Relaxed structures: TaW

In TaW, every W atom was replaced by Nb or Mo. Each began in the structure of TaW, and the atoms and the lattice relaxed within its symmetry.

TaNb (Cmmm), held on the lattice of TaW, relaxed in PBE:
{"group": "Cmmm", "cell": {"a": 3.24, "b": 4.628, "c": 4.541}, "sites": [["Nb", "2c", 0, 0.5, 0.5], ["Ta", "2a", 0, 0, 0]]}
